WNi3 (P63/mmc)

WNi3 was modelled from WIr3 (P63/mmc) by replacing Ir by Ni.

Method
Our DFT code relaxed the cell in r2SCAN, with our DFT code's soft PAW datasets, plane waves to 500 eV, Gaussian smearing of 0.1 eV. A copy was also relaxed with the hybrid HSE06 (our DFT code).

Computing times, on virtual CPUs of a shared AMD EPYC server
Method | k-points | One run
r2SCAN (our DFT code) | 9×9×9 | 50 s on 1 CPU
r2SCAN+rVV10 (our DFT code) | 9×9×9 | 27 s on 1 CPU
r2SCAN-L (VASP) | 9×9×9 | not given
HISS (our DFT code) | 7×7×7 | 31 s on 6 CPUs
HSE06 (our DFT code) | 7×7×7 | 33 s on 6 CPUs
PBEsol+DMFT (w2dynamics) | 12×12×12 | not given
One run is the wall time to compute the 8-atom cell from scratch, at fixed geometry with those k-points, plus any analysis of its bands, orbitals and charges, which differs between methods. DMFT's k-points and times are for primitive cells, which can have fewer atoms, and one run covers its bands and all the iterations of its loop.

The properties listed below are for a state with no moment on Ni. The resistivity is only the part that phonons cause in a perfect, ordered crystal, by the Boltzmann equation with harmonic phonons and no thermal expansion. In tests, half of 74 compounds measured 1.1 to 2 times r2SCAN's value, or 1.2 to 2.1 times PBEsol's, in part from their defects. A quarter measured more, carbides often several times as much, and a few about a third less than was computed. Spin-orbit coupling is left out, and can matter with W: in tests with Ta, W, Re, Ir and Pt, leaving it out put the resistivity 4 to 36% low. The mean over directions is the inverse of the mean conductivity, and is near a polycrystal's value. HSE06 tends to make a metal's bands too wide and its moments too large, so a GGA is often nearer to measurement.

Structure
The crystal is hexagonal (P63/mmc). Its primitive cell in extended XYZ format, in Å:
8
Lattice="5.036 0 0 -2.518 4.3613 0 0 0 4.2337" pbc="T T T"
W 0 2.908 1.058
W 2.518 1.454 3.175
Ni 2.518 2.901 1.058
Ni 0 1.46 3.175
Ni -1.253 3.631 3.175
Ni 3.771 0.73 1.058
Ni 1.265 0.73 1.058
Ni 1.253 3.631 3.175

Properties
Formation energy (eV/atom): r2SCAN gives 0.010, HSE06 gives 0.142
Volume per atom (Å³): r2SCAN gives 11.62, HSE06 gives 11.56
Resistivity from phonons at 300 K (mean over directions), in μΩ cm: r2SCAN gives 39.8
Bulk modulus (GPa): HSE06 gives 262

It has no band gap in r2SCAN, and the states at the Fermi level are mainly Ni d and W d. It has none in HISS or HSE06 either. Dynamical mean-field theory (PBEsol+DMFT in w2dynamics; U = 8.5 eV and J = 0.93 eV on Ni d) describes the paramagnet at 600 K. Such results depend on U and J. The paramagnet is a Fermi liquid. It has a mass enhancement of 1.2 and no large unscreened d moment.

Stability
At 0 K, r2SCAN finds no imaginary vibration in a supercell of 96 atoms.